Relaxed structures: Pt5Ni2Si

One point defect at a time was put into Pt5Ni2Si: Si-on-Ni antisite; Pt vacancy (next to 4 Ni, 6 Pt and 2 Si); Pt vacancy (next to 4 Ni, 7 Pt and 1 Si). The perfect cell has 32 atoms. Its lattice was held, and the atoms relaxed.

Pt5Ni2Si (Pbam), spin-polarized, relaxed in r2SCAN:
{"group": "Pbam", "cell": {"a": 5.359, "b": 10.407, "c": 3.976}, "sites": [["Ni", "4g", 0.1814, 0.1411, 0], ["Pt", "2b", 0, 0, 0.5], ["Pt", "4g", 0.1921, 0.3976, 0], ["Pt", "4h", 0.0674, 0.7333, 0.5], ["Si", "2d", 0, 0.5, 0.5]]}

Pt5Ni2Si (Pbam), spin-polarized, relaxed in PBEsol:
{"group": "Pbam", "cell": {"a": 5.314, "b": 10.388, "c": 3.922}, "sites": [["Ni", "4g", 0.1843, 0.1393, 0], ["Pt", "2b", 0, 0, 0.5], ["Pt", "4g", 0.1925, 0.3955, 0], ["Pt", "4h", 0.0635, 0.736, 0.5], ["Si", "2d", 0, 0.5, 0.5]]}

A neutral Si-on-Ni antisite in Pt5Ni2Si (Pbam), 32-atom cell, spin-polarized, relaxed in PBEsol:
32
Lattice="-5.3144 0 -3.922 5.3144 0 -3.922 0 -10.3878 0" pbc="T T T"
Pt 2.193 -8.083 -6.007
Pt 0.098 -10.304 -5.917
Pt -0.46 -7.535 -5.863
Pt 2.629 -5.252 -5.874
Si 0.104 -5.106 -5.869
Pt 0.322 -2.681 -5.891
Pt -2.34 -2.528 -5.882
Si -2.376 -0.143 -5.9
Pt -1.542 -9.316 -3.922
Pt 3.654 -9.231 -3.922
Si -4.528 -8.871 -3.922
Ni 1.006 -8.905 -3.922
Ni -1.78 -6.638 -3.922
Ni 3.538 -6.625 -3.922
Pt -4.357 -6.288 -3.922
Pt 0.992 -6.311 -3.922
Pt -1.034 -4.142 -3.922
Pt 4.292 -4.132 -3.922
Ni -3.65 -3.759 -3.922
Ni 1.644 -3.755 -3.922
Ni -0.953 -1.475 -3.922
Ni 4.329 -1.43 -3.922
Pt -3.616 -1.013 -3.922
Pt 1.664 -1.048 -3.922
Pt -0.46 -7.535 -1.98
Pt 2.629 -5.252 -1.97
Si 0.104 -5.106 -1.975
Pt 0.322 -2.681 -1.953
Pt -2.34 -2.528 -1.962
Pt 0.098 -10.304 -1.927
Si -2.376 -0.143 -1.944
Pt 2.193 -8.083 -1.837

A neutral Pt vacancy (next to 4 Ni, 6 Pt and 2 Si) in Pt5Ni2Si (Pbam), 32-atom cell, spin-polarized, relaxed in r2SCAN:
{"group": "C2/m", "cell": {"a": 10.718, "b": 7.952, "c": 10.407, "beta": 90.0}, "sites": [["Ni", "8j", 0.0844, 0.2441, 0.1384], ["Ni", "8j", 0.1623, 0.2475, 0.6412], ["Pt", "2b", 0, 0.5, 0], ["Pt", "4i", 0.0374, 0.5, 0.7341], ["Pt", "4i", 0.0382, 0, 0.7394], ["Pt", "4i", 0.2104, 0, 0.2317], ["Pt", "4i", 0.2124, 0.5, 0.2316], ["Pt", "4i", 0.2447, 0.5, 0.5019], ["Pt", "8j", 0.0931, 0.247, 0.3961], ["Pt", "8j", 0.1551, 0.2435, 0.9002], ["Si", "2c", 0, 0, 0.5], ["Si", "2d", 0, 0.5, 0.5], ["Si", "4i", 0.2499, 0, 0.0032]]}

A neutral Pt vacancy (next to 4 Ni, 6 Pt and 2 Si) in Pt5Ni2Si (Pbam), 32-atom cell, spin-polarized, relaxed in PBEsol:
{"group": "C2/m", "cell": {"a": 10.629, "b": 7.844, "c": 10.388, "beta": 90.0}, "sites": [["Ni", "8j", 0.0876, 0.2462, 0.1377], ["Ni", "8j", 0.1597, 0.2468, 0.6414], ["Pt", "2b", 0, 0.5, 0], ["Pt", "4i", 0.0338, 0, 0.7436], ["Pt", "4i", 0.0344, 0.5, 0.737], ["Pt", "4i", 0.2143, 0, 0.2349], ["Pt", "4i", 0.216, 0.5, 0.2341], ["Pt", "4i", 0.2471, 0.5, 0.5011], ["Pt", "8j", 0.0942, 0.2478, 0.3949], ["Pt", "8j", 0.1537, 0.2449, 0.8989], ["Si", "2c", 0, 0, 0.5], ["Si", "2d", 0, 0.5, 0.5], ["Si", "4i", 0.2461, 0, 0.0037]]}

A neutral Pt vacancy (next to 4 Ni, 7 Pt and 1 Si) in Pt5Ni2Si (Pbam), 32-atom cell, spin-polarized, relaxed in r2SCAN:
31
Lattice="-5.3592 0 -3.9761 5.3592 0 -3.9761 0 -10.4067 0" pbc="T T T"
Si 2.551 -10.391 -5.964
Pt 2.331 -7.95 -5.964
Pt -0.34 -7.711 -5.964
Si -0.194 -5.295 -5.964
Pt -2.176 -2.37 -5.964
Pt -0.016 -0.119 -5.964
Ni 1.646 -3.684 -4.122
Pt -1.63 -9.376 -3.957
Pt 3.729 -9.376 -3.995
Ni -4.353 -8.959 -3.963
Ni 1.006 -8.959 -3.989
Ni -1.723 -6.633 -4.022
Pt -4.358 -6.243 -3.962
Pt 1.001 -6.243 -3.99
Pt -0.994 -4.082 -4.041
Ni -0.892 -1.503 -3.964
Ni 4.467 -1.503 -3.988
Pt -3.678 -1.103 -3.976
Pt 1.681 -1.103 -3.976
Ni 3.636 -6.633 -3.93
Pt 4.365 -4.082 -3.911
Ni -3.713 -3.684 -3.83
Si 2.638 -10.378 -1.988
Pt 2.329 -7.948 -1.988
Pt -0.368 -7.643 -1.988
Pt -2.67 -5.178 -1.988
Si -0.115 -5.234 -1.988
Pt 2.598 -5.113 -1.988
Pt 0.456 -2.853 -1.988
Pt -2.278 -2.407 -1.988
Pt 0.081 -0.005 -1.988

A neutral Pt vacancy (next to 4 Ni, 7 Pt and 1 Si) in Pt5Ni2Si (Pbam), 32-atom cell, spin-polarized, relaxed in PBEsol:
31
Lattice="-5.3144 0 -3.922 5.3144 0 -3.922 0 -10.3878 0" pbc="T T T"
Si 2.512 -10.363 -5.883
Pt 2.34 -7.902 -5.883
Pt -0.317 -7.685 -5.883
Si -0.077 -5.239 -5.883
Pt 2.65 -5.158 -5.883
Pt -2.198 -2.398 -5.883
Pt -0.046 -0.118 -5.883
Pt -0.977 -4.057 -3.999
Ni 1.666 -3.706 -3.984
Ni 4.368 -1.467 -3.961
Pt -1.63 -9.329 -3.903
Pt 3.684 -9.329 -3.941
Ni -4.32 -8.962 -3.9
Ni 0.994 -8.962 -3.944
Ni -1.663 -6.604 -3.936
Ni 3.651 -6.604 -3.908
Pt -4.289 -6.26 -3.925
Pt 1.026 -6.26 -3.919
Ni -3.648 -3.706 -3.859
Ni -0.946 -1.467 -3.883
Pt -3.682 -1.133 -3.92
Pt 1.632 -1.133 -3.924
Pt 4.338 -4.057 -3.845
Si 2.608 -10.37 -1.961
Pt 2.34 -7.915 -1.961
Pt -0.325 -7.663 -1.961
Si -0.088 -5.219 -1.961
Pt 2.613 -5.125 -1.961
Pt 0.374 -2.797 -1.961
Pt -2.354 -2.457 -1.961
Pt 0.052 -0.014 -1.961
